Relaxed structures: Pd8AuGe2

Biaxial strain was applied to Pd8AuGe2 in the (001) plane. Positive strain is tensile. Indices refer to the conventional cell of the ordered crystal (C2/m). The atoms and the rest of the lattice relaxed, so that the only stress is the imposed one.

Pd8AuGe2 (C2/m), relaxed in PBEsol (VASP):
{"group": "C2/m", "cell": {"a": 13.887, "b": 3.985, "c": 6.383, "beta": 112.22}, "sites": [["Au", "2a", 0, 0, 0], ["Ge", "4i", 0.2052, 0.5, 0.6725], ["Pd", "4i", 0.0381, 0.5, 0.734], ["Pd", "4i", 0.1012, 0, 0.4736], ["Pd", "4i", 0.165, 0.5, 0.2463], ["Pd", "4i", 0.1776, 0, 0.9333]]}

Pd8AuGe2 (C2/m), -3% biaxial strain in the (001) plane, relaxed in r2SCAN (VASP):
{"group": "C2/m", "cell": {"a": 13.744, "b": 3.879, "c": 6.654, "beta": 111.05}, "sites": [["Au", "2a", 0, 0, 0], ["Ge", "4i", 0.2086, 0.5, 0.6845], ["Pd", "4i", 0.0353, 0.5, 0.7263], ["Pd", "4i", 0.1052, 0, 0.4815], ["Pd", "4i", 0.1646, 0.5, 0.2479], ["Pd", "4i", 0.1769, 0, 0.9297]]}

Pd8AuGe2 (C2/m), -3% biaxial strain in the (001) plane, relaxed in PBEsol (VASP):
{"group": "C2/m", "cell": {"a": 13.47, "b": 3.866, "c": 6.592, "beta": 110.89}, "sites": [["Au", "2a", 0, 0, 0], ["Ge", "4i", 0.2132, 0.5, 0.6804], ["Pd", "4i", 0.0369, 0.5, 0.7243], ["Pd", "4i", 0.1068, 0, 0.4783], ["Pd", "4i", 0.1589, 0.5, 0.235], ["Pd", "4i", 0.1775, 0, 0.9259]]}

Pd8AuGe2 (C2/m), -1.5% biaxial strain in the (001) plane, relaxed in r2SCAN (VASP):
{"group": "C2/m", "cell": {"a": 13.956, "b": 3.939, "c": 6.531, "beta": 111.73}, "sites": [["Au", "2a", 0, 0, 0], ["Ge", "4i", 0.2048, 0.5, 0.6799], ["Pd", "4i", 0.0365, 0.5, 0.7314], ["Pd", "4i", 0.1019, 0, 0.4781], ["Pd", "4i", 0.168, 0.5, 0.2551], ["Pd", "4i", 0.1772, 0, 0.9337]]}

Pd8AuGe2 (C2/m), -1.5% biaxial strain in the (001) plane, relaxed in PBEsol (VASP):
{"group": "C2/m", "cell": {"a": 13.678, "b": 3.925, "c": 6.471, "beta": 111.61}, "sites": [["Au", "2a", 0, 0, 0], ["Ge", "4i", 0.2089, 0.5, 0.6753], ["Pd", "4i", 0.0377, 0.5, 0.7299], ["Pd", "4i", 0.1031, 0, 0.4757], ["Pd", "4i", 0.1626, 0.5, 0.2427], ["Pd", "4i", 0.1776, 0, 0.9303]]}

Pd8AuGe2 (C2/m), +1.5% biaxial strain in the (001) plane, relaxed in r2SCAN (VASP):
{"group": "C2/m", "cell": {"a": 14.382, "b": 4.059, "c": 6.363, "beta": 112.95}, "sites": [["Au", "2a", 0, 0, 0], ["Ge", "4i", 0.1966, 0.5, 0.6748], ["Pd", "4i", 0.0373, 0.5, 0.7398], ["Pd", "4i", 0.0988, 0, 0.4739], ["Pd", "4i", 0.1734, 0.5, 0.2625], ["Pd", "4i", 0.1774, 0, 0.9405]]}

Pd8AuGe2 (C2/m), +1.5% biaxial strain in the (001) plane, relaxed in PBEsol (VASP):
{"group": "C2/m", "cell": {"a": 14.095, "b": 4.045, "c": 6.309, "beta": 112.75}, "sites": [["Au", "2a", 0, 0, 0], ["Ge", "4i", 0.201, 0.5, 0.6706], ["Pd", "4i", 0.038, 0.5, 0.7378], ["Pd", "4i", 0.1, 0, 0.472], ["Pd", "4i", 0.1672, 0.5, 0.2486], ["Pd", "4i", 0.1775, 0, 0.9364]]}

Pd8AuGe2 (C2/m), +3% biaxial strain in the (001) plane, relaxed in r2SCAN (VASP):
{"group": "C2/m", "cell": {"a": 14.594, "b": 4.119, "c": 6.284, "beta": 113.44}, "sites": [["Au", "2a", 0, 0, 0], ["Ge", "4i", 0.1914, 0.5, 0.6737], ["Pd", "4i", 0.0369, 0.5, 0.7442], ["Pd", "4i", 0.0978, 0, 0.4727], ["Pd", "4i", 0.1774, 0, 0.9449], ["Pd", "4i", 0.1775, 0.5, 0.2674]]}

Pd8AuGe2 (C2/m), +3% biaxial strain in the (001) plane, relaxed in PBEsol (VASP):
{"group": "C2/m", "cell": {"a": 14.304, "b": 4.105, "c": 6.238, "beta": 113.21}, "sites": [["Au", "2a", 0, 0, 0], ["Ge", "4i", 0.1961, 0.5, 0.6692], ["Pd", "4i", 0.0374, 0.5, 0.7419], ["Pd", "4i", 0.0991, 0, 0.4713], ["Pd", "4i", 0.1699, 0.5, 0.2512], ["Pd", "4i", 0.1774, 0, 0.9402]]}

Pd8AuGe2 (C2/m), +3% biaxial strain in the (001) plane, other dimensions held, relaxed in r2SCAN (VASP):
{"group": "C2/m", "cell": {"a": 14.594, "b": 4.119, "c": 6.469, "beta": 112.99}, "sites": [["Au", "2a", 0, 0, 0], ["Ge", "4i", 0.194, 0.5, 0.6782], ["Pd", "4i", 0.0369, 0.5, 0.7402], ["Pd", "4i", 0.098, 0, 0.4759], ["Pd", "4i", 0.1775, 0, 0.9435], ["Pd", "4i", 0.1796, 0.5, 0.276]]}

Pd8AuGe2 (C2/m), +3% biaxial strain in the (001) plane, other dimensions held, relaxed in PBEsol (VASP):
{"group": "C2/m", "cell": {"a": 14.304, "b": 4.105, "c": 6.411, "beta": 112.82}, "sites": [["Au", "2a", 0, 0, 0], ["Ge", "4i", 0.1986, 0.5, 0.6731], ["Pd", "4i", 0.0375, 0.5, 0.7385], ["Pd", "4i", 0.0996, 0, 0.4739], ["Pd", "4i", 0.1708, 0.5, 0.2569], ["Pd", "4i", 0.1776, 0, 0.9388]]}
